Relaxed structures: InGaNAs

A uniaxial stress strained InGaNAs along [0001]. Positive strain is tensile. Indices refer to the conventional cell of the ordered crystal (P3m1). The atoms and the rest of the lattice relaxed, so that the only stress is the imposed one.

InGaNAs (P3m1), +1% uniaxial strain along [0001], relaxed in PBEsol (Quantum ESPRESSO):
{"group": "P3m1", "cell": {"a": 3.738, "c": 6.249}, "sites": [["As", "1b", "1/3", "2/3", 0.8842], ["Ga", "1a", 0, 0, 0.0474], ["In", "1b", "1/3", "2/3", 0.4585], ["N", "1a", 0, 0, 0.3599]]}

InGaNAs (P3m1), +2% uniaxial strain along [0001], relaxed in PBEsol (Quantum ESPRESSO):
{"group": "P3m1", "cell": {"a": 3.73, "c": 6.311}, "sites": [["As", "1b", "1/3", "2/3", 0.8838], ["Ga", "1a", 0, 0, 0.0484], ["In", "1b", "1/3", "2/3", 0.4591], ["N", "1a", 0, 0, 0.3587]]}

InGaNAs (P3m1), +3% uniaxial strain along [0001], relaxed in PBEsol (Quantum ESPRESSO):
{"group": "P3m1", "cell": {"a": 3.722, "c": 6.373}, "sites": [["As", "1b", "1/3", "2/3", 0.8835], ["Ga", "1a", 0, 0, 0.0494], ["In", "1b", "1/3", "2/3", 0.4595], ["N", "1a", 0, 0, 0.3576]]}

InGaNAs (P3m1), +3% uniaxial strain along [0001], other dimensions held, relaxed in PBEsol (Quantum ESPRESSO):
{"group": "P3m1", "cell": {"a": 3.746, "c": 6.373}, "sites": [["As", "1b", "1/3", "2/3", 0.8844], ["Ga", "1a", 0, 0, 0.0489], ["In", "1b", "1/3", "2/3", 0.459], ["N", "1a", 0, 0, 0.3577]]}
